CsRbPdBiAs (Amm2)

CsRbPdBiAs was modelled from Cs2PdBiAs (Amm2; itself made from Cs2PdBi2 by substitution) by replacing 50% of the Cs by Rb in an ordered pattern.

Method
We optimised the atoms and lattice with plane-wave PBE in VASP, keeping the symmetry. We then ran the hybrid HSE06@PBE (GPAW) and r2SCAN (GPAW) on the result.

Computing times, on virtual CPUs of a shared server
Method | k-points | One run
PBE (VASP) | 4×4×4 | not given
r2SCAN (GPAW) | 4×4×4 | 3.5 min on 8 CPUs
HSE06@PBE (GPAW) | 2×2×2 | 1.7 min on 4 CPUs
One run is the wall time to compute the 10-atom cell from scratch, at fixed geometry with those k-points, plus any analysis of its bands, orbitals and charges, which differs between methods.

Spin-orbit coupling is left out of the properties listed below, though the crystal holds Bi. In PBE, the conduction edge lies off the points of symmetry and was only roughly located, which at times puts the electron mass 10% or more off.

Structure
The crystal is orthorhombic (Amm2). Its primitive cell in JSON:
{"lattice_angstrom": [[6.6631, 0.0, 0.0], [0.0, 3.659, 7.7183], [0.0, -3.659, 7.7183]], "species": ["As", "As", "Pd", "Pd", "Rb", "Rb", "Cs", "Cs", "Bi", "Bi"], "fractional": [[0.0, 0.264, 0.9338], [0.0, 0.9338, 0.264], [0.7598, 0.9998, 0.9998], [0.2402, 0.9998, 0.9998], [0.0, 0.4283, 0.4283], [0.5, 0.1908, 0.1908], [0.5, 0.6045, 0.6045], [0.0, 0.7891, 0.7891], [0.5, 0.1001, 0.6898], [0.5, 0.6898, 0.1001]]}

Properties
Property | Method and value
Band gap (eV) | PBE gives 0.53, HSE06@PBE gives 1.09, r2SCAN gives 0.79
Formation energy (eV/atom) | PBE gives −0.445
Volume per atom (Å³) | PBE gives 37.63
Harmonic-mean electron mass (m_e) | PBE gives 0.248

In PBE the gap is indirect. Local-orbital LDA in the program SIESTA disagrees on the volume per atom, giving 32.84 Å³. The machine-learned potential SevenNet-l3i5 has no result, as it relaxes the crystal to another structure.